Trigonal TiAlN from first principles

TiAlN was built from TiMoN (P31m; itself made from Ta2N by substitution) by replacing Mo by Al.

Structure relaxed by PBE in the program Quantum ESPRESSO. Also run on that structure: r2SCAN (VASP). Relaxed separately: the machine-learned potential PET-OMAD-S.

Computing times, on virtual CPUs of a shared server
Method | k-points | One run
PBE (Quantum ESPRESSO) | 7×7×7 | 1.8 min on 2 CPUs
r2SCAN (VASP) | 7×7×7 | not given
PET-OMAD-S | n/a | under 1 s on 1 CPU
One run is the wall time to compute the 9-atom cell from scratch, at fixed geometry with those k-points, plus any analysis of its bands, orbitals and charges, which differs between methods.

A machine-learned potential finds that this structure, once disturbed, distorts and gains at least 17 meV per atom. The density of states is a broadened average over interpolated bands, and can be 20% or more from the value at the Fermi level itself.

The crystal is trigonal (P31m). Its primitive cell in extended XYZ format, in Å:
9
Lattice="5.0769 0 0 -2.5384 4.3967 0 0 0 4.7472" pbc="T T T"
N 2.538 1.466 2.293
N 0 2.931 2.293
N 0 0 0.208
Ti 1.7 2.945 3.583
Ti -0.838 1.452 3.583
Ti 1.677 0 3.583
Al 0.875 1.516 1.149
Al -1.663 2.881 1.149
Al 3.327 0 1.149

At 0 K, PET-OMAD-S finds it unstable against strain.

Formation energy (eV/atom): PBE gives −0.725, PET-OMAD-S gives −0.885
Volume per atom (Å³): PBE gives 11.77, PET-OMAD-S gives 11.49
Density of states at E_F (states/eV per atom): PBE gives 0.41, r2SCAN gives 0.34

It has no band gap in PBE, and the states at the Fermi level are mainly Ti d.